Relaxed structures: HgSb2O6

In HgSb2O6, one Sb atom in 6 was replaced by Si or P. All runs used one cell of 27 atoms, in which the atoms and the lattice relaxed.

Si substituting for Sb in HgSb2O6 (P-31m), 1 in 6, spin-polarized, relaxed in PBE (VASP):
{"group": "R32", "cell": {"a": 9.138, "c": 14.858}, "sites": [["Hg", "9d", 0, 0.344, 0], ["O", "18f", 0.0758, 0.867, 0.759], ["O", "18f", 0.084, 0.8939, 0.4314], ["O", "18f", 0.0946, 0.8799, 0.0921], ["Sb", "6c", 0, 0, 0.1652], ["Sb", "9e", 0, 0.6787, 0.5], ["Si", "3b", 0, 0, 0.5]]}

P substituting for Sb in HgSb2O6 (P-31m), 1 in 6, relaxed in PBE (VASP):
{"group": "R32", "cell": {"a": 9.082, "c": 15.098}, "sites": [["Hg", "9d", 0, 0.3387, 0], ["O", "18f", 0.0723, 0.8625, 0.7572], ["O", "18f", 0.081, 0.8993, 0.4332], ["O", "18f", 0.0954, 0.8813, 0.095], ["P", "3b", 0, 0, 0.5], ["Sb", "6c", 0, 0, 0.1684], ["Sb", "9e", 0, 0.6811, 0.5]]}
